Trigonal Al2InGa9Se3S9 from first principles

Al2InGa9Se3S9 was derived from InGa3SeS3 (P3m1; itself made from GaS by substitution) by replacing 66.7% of the In by Al in an ordered pattern.

Method
Structure relaxed by PBE+D3(BJ) in the program GPAW. Also run on that structure: the hybrid r2SCANh (VASP).

Computing times, on virtual CPUs of a shared server
Method | k-points | One run
PBE+D3(BJ) (GPAW) | 4×4×1 | 6.1 min on 2 CPUs
r2SCANh (VASP) | 2×2×1 | not given
One run is the wall time to compute the 24-atom cell from scratch, at fixed geometry with those k-points, plus any analysis of its bands, orbitals and charges, which differs between methods.

The formation energy's elemental references include the S8 molecule.

Properties
Band gap (eV): PBE+D3(BJ) gives 1.44, r2SCANh gives 2.28
Formation energy (eV/atom): PBE+D3(BJ) gives −0.709
Volume per atom (Å³): PBE+D3(BJ) gives 22.88

In PBE+D3(BJ) the gap is direct in this ordered cell; the conduction edge is mainly Ga s and S s.

Stability
At 0 K, the machine-learned potential MACE-MPA-0+D3(BJ) finds no imaginary vibration at the zone centre. Its PBE+D3(BJ) energy of mixing from InGa3SeS3 and AlGa3SeS3 in the P3m1 structure is −8 meV/atom.

Structure
data_Al2InGa9Se3S9
_symmetry_space_group_name_H-M 'P31m'
_symmetry_Int_Tables_number 157
_cell_length_a 6.341
_cell_length_b 6.341
_cell_length_c 15.767
_cell_angle_alpha 90
_cell_angle_beta 90
_cell_angle_gamma 120
loop_
_atom_site_label
_atom_site_fract_x
_atom_site_fract_y
_atom_site_fract_z
S1 0.3333 0.6667 0.8974
S2 0 0 0.8988
S3 0 0.3505 0.0955
S4 0.3333 0.6667 0.6063
S5 0 0 0.6051
Ga1 0.3333 0.6667 0.32
Ga2 0 0 0.3397
Ga3 0 0.3322 0.8298
Ga4 0 0.3325 0.674
Se1 0 0.3456 0.4052
Al1 0.3333 0.6667 0.1602
In1 0 0 0.1753